Relaxed structures: ZrTiO4

Biaxial strain was applied to ZrTiO4 in the (001) plane. Positive strain is tensile. Indices refer to the conventional cell of the ordered crystal (Pmn21). On the tetragonal axes of the simpler crystal in which Ti and Zr aren't told apart, (001) is of the type {100}. The atoms and the rest of the lattice relaxed, so that the only stress is the imposed one.

ZrTiO4 (Pmn21), -0.5% biaxial strain in the (001) plane, relaxed in PBE (VASP):
{"group": "Pmn2_1", "cell": {"a": 3.126, "b": 9.493, "c": 4.785}, "sites": [["O", "2a", 0, 0.0218, 0.6966], ["O", "2a", 0, 0.2105, 0.3221], ["O", "2a", 0, 0.5312, 0.6986], ["O", "2a", 0, 0.7361, 0.2939], ["Ti", "2a", 0, 0.8839, 0.9936], ["Zr", "2a", 0, 0.3662, 0.9952]]}

ZrTiO4 (Pmn21), -1% biaxial strain in the (001) plane, relaxed in PBE (VASP):
{"group": "Pmn2_1", "cell": {"a": 3.11, "b": 9.445, "c": 4.814}, "sites": [["O", "2a", 0, 0.0209, 0.6941], ["O", "2a", 0, 0.2115, 0.3235], ["O", "2a", 0, 0.5302, 0.6974], ["O", "2a", 0, 0.7371, 0.295], ["Ti", "2a", 0, 0.884, 0.9942], ["Zr", "2a", 0, 0.3661, 0.9958]]}

ZrTiO4 (Pmn21), -1.5% biaxial strain in the (001) plane, relaxed in PBE (VASP):
{"group": "Pmn2_1", "cell": {"a": 3.094, "b": 9.397, "c": 4.843}, "sites": [["O", "2a", 0, 0.0198, 0.6916], ["O", "2a", 0, 0.2126, 0.3251], ["O", "2a", 0, 0.5291, 0.696], ["O", "2a", 0, 0.7382, 0.2962], ["Ti", "2a", 0, 0.8841, 0.9948], ["Zr", "2a", 0, 0.366, 0.9962]]}

ZrTiO4 (Pmn21), -1.5% biaxial strain in the (001) plane, other dimensions held, relaxed in PBE (VASP):
{"group": "Pmn2_1", "cell": {"a": 3.094, "b": 9.397, "c": 4.756}, "sites": [["O", "2a", 0, 0.021, 0.6932], ["O", "2a", 0, 0.2115, 0.3218], ["O", "2a", 0, 0.5303, 0.6991], ["O", "2a", 0, 0.7374, 0.2933], ["Ti", "2a", 0, 0.884, 0.9957], ["Zr", "2a", 0, 0.3658, 0.997]]}
